Relaxed structures: Sc4IrCu2Zn

One point defect at a time was put into Sc4IrCu2Zn: Sc vacancy (8-fold site); Sc vacancy (14-fold site); Zn vacancy. The perfect cell has 32 atoms. Its lattice was held, and the atoms relaxed.

A neutral Sc vacancy (8-fold site) in Sc4IrCu2Zn (R-3m), 32-atom cell, relaxed in r2SCAN:
{"group": "R3m", "cell": {"a": 9.199, "c": 22.59}, "sites": [["Cu", "3a", 0, 0, 0.2331], ["Cu", "3a", 0, 0, 0.7468], ["Cu", "9b", 0.0008, 0.5004, 0.2528], ["Cu", "9b", 0.1741, 0.3482, 0.0885], ["Ir", "3a", 0, 0, 0.9883], ["Ir", "9b", 0.1686, 0.3373, 0.3356], ["Sc", "3a", 0, 0, 0.37], ["Sc", "3a", 0, 0, 0.6291], ["Sc", "3a", 0, 0, 0.8745], ["Sc", "9b", 0.169, 0.338, 0.9602], ["Sc", "9b", 0.1705, 0.3411, 0.214], ["Sc", "9b", 0.1714, 0.3427, 0.4562], ["Sc", "9b", 0.1758, 0.3517, 0.7078], ["Zn", "3a", 0, 0, 0.4962], ["Zn", "9b", 0.1867, 0.3733, 0.8317]]}

A neutral Sc vacancy (8-fold site) in Sc4IrCu2Zn (R-3m), 32-atom cell, relaxed in PBEsol:
{"group": "R3m", "cell": {"a": 9.125, "c": 22.396}, "sites": [["Cu", "3a", 0, 0, 0.2331], ["Cu", "3a", 0, 0, 0.7461], ["Cu", "9b", 0.1669, 0.3337, 0.5862], ["Cu", "9b", 0.1736, 0.3472, 0.089], ["Ir", "3a", 0, 0, 0.9882], ["Ir", "9b", 0.1689, 0.3377, 0.3358], ["Sc", "3a", 0, 0, 0.3701], ["Sc", "3a", 0, 0, 0.6286], ["Sc", "3a", 0, 0, 0.874], ["Sc", "9b", 0.1691, 0.3382, 0.9601], ["Sc", "9b", 0.1709, 0.3417, 0.2141], ["Sc", "9b", 0.1715, 0.3431, 0.4565], ["Sc", "9b", 0.1758, 0.3516, 0.7078], ["Zn", "3a", 0, 0, 0.4958], ["Zn", "9b", 0.1885, 0.3771, 0.8313]]}

A neutral Sc vacancy (14-fold site) in Sc4IrCu2Zn (R-3m), 32-atom cell, relaxed in r2SCAN:
{"group": "R3m", "cell": {"a": 9.199, "c": 22.59}, "sites": [["Cu", "3a", 0, 0, 0.2457], ["Cu", "3a", 0, 0, 0.7584], ["Cu", "9b", 0.0187, 0.5094, 0.7548], ["Cu", "9b", 0.1701, 0.3402, 0.5794], ["Ir", "3a", 0, 0, 0.0014], ["Ir", "9b", 0.1747, 0.3494, 0.33], ["Sc", "3a", 0, 0, 0.1229], ["Sc", "3a", 0, 0, 0.627], ["Sc", "3a", 0, 0, 0.8813], ["Sc", "9b", 0.001, 0.5005, 0.878], ["Sc", "9b", 0.0027, 0.5013, 0.3715], ["Sc", "9b", 0.0156, 0.5078, 0.1164], ["Sc", "9b", 0.1753, 0.3506, 0.9664], ["Zn", "3a", 0, 0, 0.5025], ["Zn", "9b", 0.0096, 0.5048, 0.4997]]}

A neutral Sc vacancy (14-fold site) in Sc4IrCu2Zn (R-3m), 32-atom cell, relaxed in PBEsol:
{"group": "R3m", "cell": {"a": 9.125, "c": 22.396}, "sites": [["Cu", "3a", 0, 0, 0.2566], ["Cu", "3a", 0, 0, 0.744], ["Cu", "9b", 0.0147, 0.5074, 0.2551], ["Cu", "9b", 0.1711, 0.3421, 0.0802], ["Ir", "3a", 0, 0, 0.5005], ["Ir", "9b", 0.1749, 0.3499, 0.8304], ["Sc", "3a", 0, 0, 0.126], ["Sc", "3a", 0, 0, 0.3802], ["Sc", "3a", 0, 0, 0.6222], ["Sc", "9b", 0.002, 0.501, 0.8717], ["Sc", "9b", 0.0118, 0.5059, 0.6172], ["Sc", "9b", 0.1668, 0.3336, 0.7115], ["Sc", "9b", 0.1757, 0.3514, 0.4664], ["Zn", "3a", 0, 0, 0.9998], ["Zn", "9b", 0.0067, 0.5034, 0.0004]]}

A neutral Zn vacancy in Sc4IrCu2Zn (R-3m), 32-atom cell, relaxed in r2SCAN:
{"group": "R-3m", "cell": {"a": 9.199, "c": 22.59}, "sites": [["Cu", "6c", 0, 0, 0.2531], ["Cu", "18h", 0.0104, 0.5052, 0.2498], ["Ir", "3b", 0, 0, 0.5], ["Ir", "9d", 0, 0.5, 0.5], ["Sc", "6c", 0, 0, 0.1263], ["Sc", "6c", 0, 0, 0.3776], ["Sc", "18h", 0.003, 0.5015, 0.8724], ["Sc", "18h", 0.0085, 0.5043, 0.6226], ["Zn", "9e", 0, 0.5, 0]]}

A neutral Zn vacancy in Sc4IrCu2Zn (R-3m), 32-atom cell, relaxed in PBEsol:
{"group": "R-3m", "cell": {"a": 9.125, "c": 22.396}, "sites": [["Cu", "6c", 0, 0, 0.2468], ["Cu", "18h", 0.0108, 0.5054, 0.7499], ["Ir", "3a", 0, 0, 0], ["Ir", "9e", 0, 0.5, 0], ["Sc", "6c", 0, 0, 0.1226], ["Sc", "6c", 0, 0, 0.374], ["Sc", "18h", 0.0033, 0.5017, 0.3725], ["Sc", "18h", 0.0088, 0.5044, 0.1227], ["Zn", "9d", 0, 0.5, 0.5]]}
